Relaxed structures: Fe3ZnAl4

One point defect at a time was put into Fe3ZnAl4: Al-on-Fe antisite (site 1 of 3); Zn-on-Fe antisite (site 2 of 3); C interstitial. The perfect cell has 32 atoms. Its lattice was held, and the atoms relaxed.

Fe3ZnAl4 (P4/mmm), spin-polarized, relaxed in r2SCAN:
{"group": "P4/mmm", "cell": {"a": 4.042, "c": 6.274}, "sites": [["Al", "4i", 0, 0.5, 0.2305], ["Fe", "1a", 0, 0, 0], ["Fe", "1b", 0, 0, 0.5], ["Fe", "1c", 0.5, 0.5, 0], ["Zn", "1d", 0.5, 0.5, 0.5]]}

A neutral Al-on-Fe antisite (site 1 of 3) in Fe3ZnAl4 (P4/mmm), 32-atom cell, spin-polarized, relaxed in r2SCAN (doubtful):
{"group": "I4/mmm", "cell": {"a": 8.083, "c": 12.547}, "sites": [["Al", "2a", 0, 0, 0], ["Al", "16n", 0, 0.25, 0.3885], ["Al", "16n", 0, 0.2616, 0.1209], ["Fe", "2b", 0, 0, 0.5], ["Fe", "4c", 0, 0.5, 0], ["Fe", "4d", 0, 0.5, 0.25], ["Fe", "4e", 0, 0, 0.2535], ["Fe", "8h", 0.2418, 0.2418, 0], ["Zn", "8f", 0.25, 0.25, 0.25]]}

A neutral Al-on-Fe antisite (site 1 of 3) in Fe3ZnAl4 (P4/mmm), 32-atom cell, spin-polarized, relaxed in PBEsol (doubtful):
{"group": "I4/mmm", "cell": {"a": 8.093, "c": 11.79}, "sites": [["Al", "2a", 0, 0, 0], ["Al", "16n", 0, 0.2492, 0.386], ["Al", "16n", 0, 0.2629, 0.1203], ["Fe", "2b", 0, 0, 0.5], ["Fe", "4c", 0, 0.5, 0], ["Fe", "4d", 0, 0.5, 0.25], ["Fe", "4e", 0, 0, 0.248], ["Fe", "8h", 0.2456, 0.2456, 0], ["Zn", "8f", 0.25, 0.25, 0.25]]}

A neutral Zn-on-Fe antisite (site 2 of 3) in Fe3ZnAl4 (P4/mmm), 32-atom cell, spin-polarized, relaxed in r2SCAN (doubtful):
{"group": "I4/mmm", "cell": {"a": 8.083, "c": 12.547}, "sites": [["Al", "16n", 0, 0.2504, 0.1387], ["Al", "16n", 0, 0.2609, 0.3636], ["Fe", "2a", 0, 0, 0], ["Fe", "4c", 0, 0.5, 0], ["Fe", "4d", 0, 0.5, 0.25], ["Fe", "4e", 0, 0, 0.2561], ["Fe", "8f", 0.25, 0.25, 0.25], ["Zn", "2b", 0, 0, 0.5], ["Zn", "8h", 0.2435, 0.2435, 0]]}

A neutral Zn-on-Fe antisite (site 2 of 3) in Fe3ZnAl4 (P4/mmm), 32-atom cell, spin-polarized, relaxed in PBEsol (doubtful: the result may have an error that comes from the set-up or the analysis):
{"group": "I4/mmm", "cell": {"a": 8.093, "c": 11.79}, "sites": [["Al", "16n", 0, 0.247, 0.1373], ["Al", "16n", 0, 0.2603, 0.3642], ["Fe", "2a", 0, 0, 0], ["Fe", "4c", 0, 0.5, 0], ["Fe", "4d", 0, 0.5, 0.25], ["Fe", "4e", 0, 0, 0.2607], ["Fe", "8f", 0.25, 0.25, 0.25], ["Zn", "2b", 0, 0, 0.5], ["Zn", "8h", 0.2425, 0.2425, 0]]}

A neutral C interstitial in Fe3ZnAl4 (P4/mmm), 32-atom cell, spin-polarized, relaxed in r2SCAN (doubtful):
{"group": "Immm", "cell": {"a": 8.083, "b": 8.083, "c": 12.547}, "sites": [["Al", "4i", 0, 0, 0.1084], ["Al", "4i", 0, 0, 0.3927], ["Al", "4j", 0, 0.5, 0.1534], ["Al", "4j", 0, 0.5, 0.3896], ["Al", "16o", 0.2489, 0.2527, 0.3871], ["C", "2d", 0, 0.5, 0], ["Fe", "4e", 0.2477, 0, 0], ["Fe", "4f", 0.2347, 0.5, 0], ["Fe", "4g", 0, 0.266, 0], ["Fe", "4h", 0, 0.2487, 0.5], ["Fe", "8m", 0.2364, 0, 0.2466], ["Zn", "8l", 0, 0.2357, 0.2555]]}

A neutral C interstitial in Fe3ZnAl4 (P4/mmm), 32-atom cell, spin-polarized, relaxed in PBEsol:
{"group": "Immm", "cell": {"a": 8.093, "b": 8.093, "c": 11.79}, "sites": [["Al", "4i", 0, 0, 0.1096], ["Al", "4i", 0, 0, 0.3891], ["Al", "4j", 0, 0.5, 0.114], ["Al", "4j", 0, 0.5, 0.3388], ["Al", "16o", 0.2496, 0.248, 0.3828], ["C", "2b", 0, 0.5, 0.5], ["Fe", "4e", 0.2338, 0.5, 0.5], ["Fe", "4f", 0.2475, 0, 0.5], ["Fe", "4g", 0, 0.2493, 0], ["Fe", "4h", 0, 0.2696, 0.5], ["Fe", "8m", 0.2371, 0, 0.2523], ["Zn", "8l", 0, 0.2321, 0.244]]}
